Crystal record: NaCdSi (P4/nmm)

This crystal was derived from NaAlSi (P4/nmm) by replacing Al by Cd.

The geometry is from PBEsol (420 eV cutoff) under symmetry constraints. Values from the machine-learned potential PET-MAD-S 1.6 follow a separate relaxation.

Computing times, on virtual CPUs of a shared Intel Xeon (Granite Rapids) server
Method | k-points | One run
PBEsol | 10×10×5 | 55 s on 1 CPU
r2SCAN | 10×10×5 | 33 s on 1 CPU
PET-MAD-S 1.6 | n/a | under 1 s on 1 CPU
One run is the wall time to compute the 6-atom cell from scratch, at fixed geometry with those k-points, plus any analysis of its bands, orbitals and charges, which differs between methods.

PBEsol: This metal's shear constants change too much with the k-mesh or smearing to give. The plasma energy is the unscreened one, from the bands' slopes on the Fermi surface, which was sampled on a fine grid of its own, and not on the k-mesh. It is not the plasmon's energy, which is shifted by transitions between bands. Among metals that have been measured, Drude fits to optical data mostly come within 10% of such values for simple and noble metals. They are up to about 40% lower for transition metals and their compounds, and lower still for strongly correlated ones. The mean over directions is a root mean square, and can be far from the value in any one direction: here the values in the basal plane and along c differ by a factor of up to 2.1. The resistivity is only the part that phonons cause in a perfect, ordered crystal, by the Boltzmann equation with harmonic phonons and no thermal expansion. In tests, half of 39 compounds measured 1.2 to 2 times PBEsol's, in part from their defects. A third measured more, carbides often several times as much, and a few somewhat less. The mean over directions is the inverse of the mean conductivity, and is near a polycrystal's value.

The crystal is tetragonal (P4/nmm). Its primitive cell in JSON:
{"lattice_angstrom": [[4.254, 0.0, 0.0], [0.0, 4.254, 0.0], [0.0, 0.0, 7.4514]], "species": ["Na", "Na", "Cd", "Cd", "Si", "Si"], "fractional": [[0.5, 0.0, 0.6415], [0.0, 0.5, 0.3585], [0.0, 0.0, 0.0], [0.5, 0.5, 0.0], [0.5, 0.0, 0.2304], [0.0, 0.5, 0.7696]]}

At 0 K, PBEsol finds no imaginary vibration in a supercell of 108 atoms. In PBEsol it is unstable against its elements.

Method | Formation energy (eV/atom) | Volume per atom (Å³) | Resistivity from phonons at 300 K (mean over directions), in μΩ cm | Drude plasma energy (mean over directions), in eV
PBEsol | 0.100 | 22.47 | 16.6 | 4.60
PET-MAD-S 1.6 | 0.105 | 23.11 | n/a | n/a

It has no band gap in PBEsol, and the states at the Fermi level are mainly Si p.